Relaxed structures: MgGaAlSe2Te2

The amount of S in MgGaAlSe2Te2 was varied, by putting it in place of one Se atom (site 2 of 2) in cells of 35 and 14 atoms. In each cell the atoms and the lattice relaxed.

S substituting for Se (site 2 of 2) in MgGaAlSe2Te2 (P1), 10% S, relaxed in HSE06:
35
Lattice="2.8731 8.9069 -5.6206 8.8742 -3.1932 -5.6203 -9.0428 2.845 -5.6313" pbc="T T T"
Al -0.398 8.496 -14.06
Te 1.383 3.942 -12.807
Se -1.817 7.122 -12.688
S 4.235 7.239 -12.628
Mg -0.18 5.696 -11.267
Mg 5.736 5.755 -11.321
Ga 2.819 8.491 -11.261
Ga 2.796 2.431 -11.205
Ga -3.199 8.495 -11.211
Se -4.61 7.144 -9.751
Se 1.4 7.146 -9.802
Se 7.32 7.145 -9.78
Se 1.369 1.094 -9.739
Te -1.706 3.965 -9.675
Te 4.278 3.987 -9.696
Te 10.231 3.969 -9.653
Te -1.754 10.022 -9.643
Al 2.673 -0.409 -8.377
Al -3.275 5.641 -8.421
Al 2.704 5.654 -8.433
Te -1.515 1.094 -7.199
Te 4.451 1.115 -7.196
Te -1.532 7.165 -7.192
Te 4.439 7.168 -7.18
Se 7.25 -1.782 -7.068
Se -4.694 4.251 -7.06
Se 1.27 4.278 -7.077
Ga 5.867 -0.398 -5.599
Mg -3.073 2.827 -5.615
Mg 2.898 2.858 -5.636
Ga -0.113 5.65 -5.597
Mg 2.872 8.903 -5.622
Te 1.381 1.112 -4.06
Se -1.52 4.29 -4.137
Al -0.193 2.786 -2.805

S substituting for Se (site 2 of 2) in MgGaAlSe2Te2 (P1), 10% S, relaxed in PBEsol:
35
Lattice="2.8354 8.8153 -5.5945 8.7687 -3.1414 -5.5586 -8.9386 2.8289 -5.5916" pbc="T T T"
Al -0.407 8.432 -13.96
Te 1.405 3.959 -12.729
Se -1.843 7.02 -12.636
S 4.137 7.14 -12.576
Mg -0.183 5.671 -11.184
Mg 5.665 5.724 -11.242
Ga 2.777 8.412 -11.182
Ga 2.76 2.422 -11.112
Ga -3.169 8.415 -11.135
Se 1.338 7.138 -9.688
Se 7.186 7.134 -9.668
Se 1.308 1.163 -9.611
Te -1.648 3.911 -9.578
Te 4.269 3.934 -9.597
Se -4.599 7.139 -9.635
Te -1.698 9.899 -9.56
Te 10.152 3.915 -9.548
Al -3.244 5.596 -8.362
Al 2.665 5.607 -8.373
Al 2.632 -0.378 -8.303
Te -1.459 1.133 -7.165
Te 4.437 1.152 -7.162
Te -1.469 7.128 -7.176
Te 4.426 7.132 -7.162
Se -4.681 4.168 -7.052
Se 1.213 4.193 -7.065
Se 7.121 -1.795 -7.04
Mg 8.768 -3.133 -5.561
Mg -3.038 2.823 -5.573
Mg 2.864 2.852 -5.59
Ga -0.112 5.587 -5.56
Ga 5.793 -0.39 -5.548
Se -1.543 4.303 -4.065
Te 1.406 1.077 -4.001
Al -0.197 2.759 -2.788

S substituting for Se (site 2 of 2) in MgGaAlSe2Te2 (P1), 10% S, relaxed in r2SCAN:
35
Lattice="2.8673 8.8963 -5.6457 8.8571 -3.1802 -5.6303 -9.0228 2.848 -5.6455" pbc="T T T"
Al -0.399 8.498 -14.103
Te 1.389 3.955 -12.835
Se -1.815 7.117 -12.73
S 4.219 7.232 -12.673
Mg 5.723 5.763 -11.354
Mg -0.18 5.706 -11.299
Ga 2.813 8.486 -11.298
Ga 2.792 2.438 -11.234
Ga -3.192 8.49 -11.248
Se 1.366 1.111 -9.759
Se -4.601 7.15 -9.778
Se 7.304 7.149 -9.81
Se 1.394 7.151 -9.829
Te -1.693 3.967 -9.705
Te 4.278 3.989 -9.726
Te 10.221 3.97 -9.684
Te -1.742 10.012 -9.681
Al 2.695 5.653 -8.46
Al 2.663 -0.399 -8.396
Al -3.27 5.641 -8.446
Te -1.505 1.106 -7.21
Te 4.447 1.124 -7.21
Te -1.522 7.164 -7.212
Te 4.435 7.166 -7.203
Se 7.233 -1.777 -7.087
Se -4.686 4.245 -7.085
Se 1.265 4.271 -7.102
Mg 2.891 2.865 -5.653
Ga 5.855 -0.394 -5.613
Mg -3.068 2.836 -5.63
Ga -0.112 5.643 -5.616
Te 1.387 1.112 -4.074
Se -1.518 4.294 -4.148
Al -0.195 2.784 -2.815
Mg -0.002 0.002 -0.001

S substituting for Se (site 2 of 2) in MgGaAlSe2Te2 (P1), 25% S, relaxed in HSE06:
14
Lattice="3.0673 -2.8389 5.604 -2.8823 3.1982 5.5988 -5.9338 -6.0649 -0.021" pbc="T T T"
Se -4.415 -4.627 1.46
Te -1.482 -1.743 1.536
Al -3.117 -6.123 2.836
Al -3.053 -0.08 2.799
Te -1.335 -4.607 4.03
Te -1.321 1.447 4.03
Se -4.489 -1.461 4.143
S -4.417 -7.38 4.215
Mg -2.874 -2.867 5.601
Ga -5.862 -0.08 5.619
Ga 0.111 -0.061 5.611
Se -1.302 -1.414 7.064
Te -4.413 -4.593 7.185
Mg -5.787 -5.665 11.104

S substituting for Se (site 2 of 2) in MgGaAlSe2Te2 (P1), 25% S, relaxed in PBEsol:
14
Lattice="3.0336 -2.8243 5.5604 -2.85 3.1467 5.5372 -5.8639 -5.9945 -0.0035" pbc="T T T"
Se -4.404 -4.524 1.499
Te -1.416 -1.76 1.547
Al -3.088 -6.056 2.825
Al -3.021 -0.093 2.771
Te -1.277 -4.536 3.98
Te -1.263 1.446 3.962
Se -4.475 -1.51 4.067
S 1.457 -1.357 4.161
Mg -2.868 -8.768 5.473
Mg -2.839 -2.839 5.561
Ga -5.791 -0.104 5.563
Ga 0.107 -0.086 5.563
Se -1.326 -1.369 7.053
Te -4.322 -4.589 7.16

S substituting for Se (site 2 of 2) in MgGaAlSe2Te2 (P1), 25% S, relaxed in r2SCAN:
14
Lattice="3.0591 -2.8422 5.6195 -2.879 3.1851 5.6081 -5.9184 -6.0512 -0.0103" pbc="T T T"
Se -4.406 -4.613 1.474
Te -1.469 -1.743 1.542
Al -3.051 -0.084 2.806
Al -3.114 -6.116 2.852
Te -1.315 1.443 4.043
Te -1.326 -4.6 4.052
Se -4.483 -1.47 4.153
S 1.504 -1.327 4.24
Mg -2.9 -8.848 5.533
Mg -2.871 -2.863 5.618
Ga -5.849 -0.089 5.634
Ga 0.107 -0.072 5.622
Se -1.304 -1.415 7.085
Te -4.397 -4.595 7.205
